Relaxed structures: MgZnO2

In MgZnO2, every Mg atom was replaced by Cu, Cd or Sn. Each began in the structure of MgZnO2, and the atoms and the lattice relaxed within its symmetry.

CdZnO2 (R3m), relaxed in PBEsol (VASP):
{"group": "R3m", "cell": {"a": 3.365, "c": 34.063}, "sites": [["Cd", "3a", 0, 0, 0.2559], ["Cd", "3a", 0, 0, 0.4975], ["O", "3a", 0, 0, 0.0619], ["O", "3a", 0, 0, 0.3203], ["O", "3a", 0, 0, 0.5611], ["O", "3a", 0, 0, 0.8029], ["Zn", "3a", 0, 0, 0.0044], ["Zn", "3a", 0, 0, 0.7461]]}

CdZnO2 (R3m), held on the lattice of MgZnO2, relaxed in PBEsol (VASP):
{"group": "R3m", "cell": {"a": 3.231, "c": 31.523}, "sites": [["Cd", "3a", 0, 0, 0.5033], ["Cd", "3a", 0, 0, 0.743], ["O", "3a", 0, 0, 0.198], ["O", "3a", 0, 0, 0.4382], ["O", "3a", 0, 0, 0.6768], ["O", "3a", 0, 0, 0.937], ["Zn", "3a", 0, 0, 0.2569], ["Zn", "3a", 0, 0, 0.9968]]}
